Monoclinic In8Pb2AsP3 from first principles

This crystal was derived from Sn4BiP2 (R-3m) by replacing 25% of the P by As in an ordered pattern, then replacing Sn by In, then replacing Bi by Pb.

We optimised the atoms and lattice with plane-wave r2SCAN in our DFT code, keeping the symmetry. For comparison we relaxed it with the hybrid HSE06 (our DFT code) and PBEsol (our DFT code).

Computing times, on virtual CPUs of a shared AMD EPYC server
Method | k-points | One run
r2SCAN (our DFT code) | 8×5×3 | 3.8 min on 1 CPU
PBEsol (our DFT code) | 8×5×3 | 2.3 min on 1 CPU
r2SCAN+rVV10 (our DFT code) | 8×5×3 | 72 s on 2 CPUs
HSE06 (our DFT code) | 8×5×3 | 2.7 min on 8 CPUs
One run is the wall time to compute the 14-atom cell from scratch, at fixed geometry with those k-points, plus any analysis of its bands, orbitals and charges, which differs between methods.

The formation energy's elemental references include orthorhombic P. HSE06 tends to make a metal's bands too wide and its moments too large, so a GGA is often nearer to measurement. The density of states is a broadened average over interpolated bands, and can be 20% or more from the value at the Fermi level itself.

Monoclinic, Pm (No. 6), with a = 6.866 Å, b = 3.968 Å, c = 13.112 Å, β = 99.9°
As 1b (0.929, 1/2, 0.2923)
P 1a (0.429, 0, 0.2943), 1a (0.572, 0, 0.7095), 1b (0.070, 1/2, 0.7051)
In 1a (0.144, 0, 0.4174), 1b (0.631, 1/2, 0.4157), 1b (0.366, 1/2, 0.5885), 1a (0.862, 0, 0.5857), 1a (0.270, 0, 0.8197), 1b (0.778, 1/2, 0.8224), 1b (0.234, 1/2, 0.1775), 1a (0.716, 0, 0.1741)
Pb 1a (0.005, 0, 0.9995), 1b (0.494, 1/2, 0.9983)

Property | r2SCAN | HSE06 | PBEsol
Formation energy (eV/atom) | −0.119 | −0.059 | −0.043
Volume per atom (Å³) | 25.14 | 25.15 | 24.47
Bulk modulus (GPa) | 51 | n/a | 53
Density of states within 0.4 eV of E_F (states/eV per atom) | 0.29 | 0.26 | 0.32
Shear modulus (GPa) | 29 | n/a | 27

It has no band gap in r2SCAN. It has none in HSE06 either. VdW-DF2 in the program VASP disagrees on the volume per atom, giving 30.40 Å³. The tight-binding model GFN1-xTB has no result, as it failed a test of convergence.

At 0 K, PBEsol finds no imaginary vibration at the zone centre.